Relaxed structures: HfZrSnSe6

One point defect at a time was put into a sheet of HfZrSnSe6: Hf vacancy; Hf-on-Zr antisite. The perfect cell has 36 atoms. Its lattice was held, and the atoms relaxed.

A sheet of HfZrSnSe6, relaxed in PBEsol:
36
Lattice="13.0381 0 0 -6.5191 11.2914 0 0 0 16.1883" pbc="T T F"
Se 1.088 1.918 6.511
Se 7.607 1.918 6.511
Se -2.143 3.744 6.511
Se 4.376 3.744 6.511
Se 1.054 5.629 6.511
Se 7.573 5.629 6.511
Se -2.171 7.564 6.511
Se 4.348 7.564 6.511
Se -5.402 9.39 6.511
Se 1.117 9.39 6.511
Se -2.205 11.275 6.511
Se 4.314 11.275 6.511
Sn 0 0 8.094
Sn 6.519 0 8.094
Zr 3.26 1.882 8.094
Zr 9.779 1.882 8.094
Hf 0 3.764 8.094
Hf 6.519 3.764 8.094
Sn -3.26 5.646 8.094
Sn 3.26 5.646 8.094
Zr 0 7.528 8.094
Zr 6.519 7.528 8.094
Hf -3.26 9.409 8.094
Hf 3.26 9.409 8.094
Se -1.088 1.918 9.678
Se 5.431 1.918 9.678
Se 2.143 3.744 9.678
Se 8.662 3.744 9.678
Se -1.054 5.629 9.678
Se 5.465 5.629 9.678
Se -4.348 7.564 9.678
Se 2.171 7.564 9.678
Se -1.117 9.39 9.678
Se 5.402 9.39 9.678
Se -4.314 11.275 9.678
Se 2.205 11.275 9.678

A neutral Hf vacancy in a sheet of HfZrSnSe6, 36-atom cell, spin-polarized, relaxed in PBEsol:
35
Lattice="13.0381 0 0 -6.5191 11.2914 0 0 0 16.1883" pbc="T T F"
Se 1.142 1.915 6.463
Se 7.62 1.927 6.505
Se 4.396 3.713 6.492
Se 10.866 3.699 6.463
Se 7.62 5.623 6.542
Se 1.03 5.677 6.463
Se 4.319 7.526 6.542
Se -2.154 7.596 6.492
Se -5.421 9.433 6.542
Se 1.119 9.374 6.505
Se -2.22 11.281 6.505
Se 4.278 11.274 6.492
Sn 6.519 0 8.094
Sn 0 0.167 8.094
Zr 3.186 1.924 8.094
Zr 9.852 1.924 8.094
Hf 6.519 3.746 8.094
Sn -3.115 5.562 8.094
Sn 3.115 5.562 8.094
Zr 0 7.442 8.094
Zr 6.519 7.528 8.094
Hf -3.244 9.418 8.094
Hf 3.244 9.418 8.094
Se 5.418 5.623 9.646
Se -4.319 7.526 9.646
Se 5.421 9.433 9.646
Se 5.418 1.927 9.683
Se 11.896 1.915 9.726
Se 2.172 3.699 9.726
Se 8.643 3.713 9.696
Se -1.03 5.677 9.726
Se 2.154 7.596 9.696
Se -1.119 9.374 9.683
Se -4.278 11.274 9.696
Se 2.22 11.281 9.683

A neutral Hf-on-Zr antisite in a sheet of HfZrSnSe6, 36-atom cell, relaxed in PBEsol:
36
Lattice="13.0381 0 0 -6.5191 11.2914 0 0 0 16.1883" pbc="T T F"
Se 4.311 0.001 6.518
Se 1.105 1.912 6.518
Se 7.608 1.92 6.511
Se -2.142 3.743 6.51
Se 4.363 3.733 6.518
Se 1.052 5.629 6.511
Se 7.572 5.629 6.51
Se -2.171 7.565 6.51
Se 4.348 7.563 6.51
Se -5.401 9.388 6.511
Se 1.117 9.39 6.51
Se 4.315 11.275 6.51
Sn 0.002 0.001 8.094
Sn 6.517 0.001 8.094
Hf 3.26 1.882 8.094
Zr 9.779 1.879 8.094
Hf -0.001 3.765 8.094
Hf 6.52 3.765 8.094
Sn -3.26 5.646 8.094
Sn 3.26 5.643 8.094
Zr 0.003 7.529 8.094
Zr 6.517 7.529 8.094
Hf -3.26 9.408 8.094
Hf 3.26 9.409 8.094
Se 2.208 0.001 9.67
Se -1.089 1.92 9.677
Se 5.414 1.912 9.67
Se 2.156 3.733 9.67
Se 8.661 3.743 9.678
Se -1.053 5.629 9.678
Se 5.467 5.629 9.677
Se -4.348 7.565 9.678
Se 2.172 7.563 9.678
Se -1.118 9.388 9.677
Se 5.402 9.39 9.678
Se 2.205 11.275 9.678
